Relaxed structures: Ca5Ga

Films of Ca5Ga with (110) faces were cut to different thicknesses. Each has the bulk's composition, and bare surfaces. The in-plane lattice was held at the bulk's, and all atoms relaxed.

Ca5Ga (P4/mmm), relaxed in r2SCAN (VASP):
{"group": "P4/mmm", "cell": {"a": 3.787, "c": 15.258}, "sites": [["Ca", "1a", 0, 0, 0], ["Ca", "2g", 0, 0, 0.386], ["Ca", "2h", 0.5, 0.5, 0.1904], ["Ga", "1d", 0.5, 0.5, 0.5]]}

The (110) surface of Ca5Ga (P4/mmm), 5.3 Å film, relaxed in r2SCAN (VASP):
12
Lattice="15.259 0 0 0 5.3553 0 0 0 15.6421" pbc="T T F"
Ca 2.879 0 6.494
Ca 12.38 0 6.494
Ca 0 2.678 6.49
Ca 5.802 2.678 6.51
Ca 9.457 2.678 6.51
Ga 7.629 0 6.675
Ga 7.629 2.678 8.967
Ca 5.802 0 9.132
Ca 9.457 0 9.132
Ca 2.879 2.678 9.148
Ca 12.38 2.678 9.148
Ca 0 0 9.152

The (110) surface of Ca5Ga (P4/mmm), 5.3 Å film, relaxed in PBEsol (VASP):
12
Lattice="14.9096 0 0 0 5.2778 0 0 0 15.6421" pbc="T T F"
Ca 2.81 0 6.51
Ca 12.1 0 6.51
Ca 0 2.639 6.512
Ca 5.649 2.639 6.512
Ca 9.261 2.639 6.512
Ga 7.455 0 6.715
Ga 7.455 2.639 8.927
Ca 0 0 9.13
Ca 5.649 0 9.13
Ca 9.261 0 9.13
Ca 2.81 2.639 9.132
Ca 12.1 2.639 9.132

The (110) surface of Ca5Ga (P4/mmm), 7.9 Å film, relaxed in r2SCAN (VASP):
18
Lattice="15.259 0 0 0 5.3553 0 0 0 18.2842" pbc="T T F"
Ca 2.947 0 6.422
Ca 12.312 0 6.422
Ca 0 2.678 6.416
Ga 7.629 0 6.536
Ca 5.902 2.678 6.518
Ca 9.357 2.678 6.518
Ca 0 0 9.142
Ca 5.86 0 9.142
Ca 9.399 0 9.142
Ca 2.883 2.678 9.142
Ga 7.629 2.678 9.142
Ca 12.376 2.678 9.142
Ga 7.629 0 11.748
Ca 5.902 2.678 11.766
Ca 9.357 2.678 11.766
Ca 2.947 0 11.862
Ca 12.312 0 11.862
Ca 0 2.678 11.868

The (110) surface of Ca5Ga (P4/mmm), 7.9 Å film, relaxed in PBEsol (VASP):
18
Lattice="14.9096 0 0 0 5.2778 0 0 0 18.2842" pbc="T T F"
Ca 2.864 0 6.459
Ca 12.045 0 6.459
Ca 0 2.639 6.478
Ca 5.741 2.639 6.542
Ca 9.169 2.639 6.542
Ga 7.455 0 6.604
Ca 0 0 9.142
Ca 5.686 0 9.142
Ca 9.223 0 9.142
Ca 2.809 2.639 9.142
Ga 7.455 2.639 9.142
Ca 12.1 2.639 9.142
Ga 7.455 0 11.681
Ca 5.741 2.639 11.742
Ca 9.169 2.639 11.742
Ca 2.864 0 11.825
Ca 12.045 0 11.825
Ca 0 2.639 11.807

The (110) surface of Ca5Ga (P4/mmm), 10.6 Å film, relaxed in r2SCAN (VASP):
24
Lattice="15.259 0 0 0 5.3553 0 0 0 20.9263" pbc="T T F"
Ca 0 2.678 6.3
Ca 2.934 0 6.37
Ca 12.325 0 6.37
Ca 5.841 2.678 6.529
Ca 9.418 2.678 6.529
Ga 7.629 0 6.671
Ca 0 0 9.04
Ca 2.837 2.678 9.069
Ga 7.629 2.678 9.056
Ca 12.422 2.678 9.069
Ca 5.821 0 9.181
Ca 9.438 0 9.181
Ca 5.821 2.678 11.745
Ca 9.438 2.678 11.745
Ca 2.837 0 11.857
Ga 7.629 0 11.87
Ca 12.422 0 11.857
Ca 0 2.678 11.887
Ga 7.629 2.678 14.255
Ca 5.841 0 14.397
Ca 9.418 0 14.397
Ca 0 0 14.626
Ca 2.934 2.678 14.556
Ca 12.325 2.678 14.556
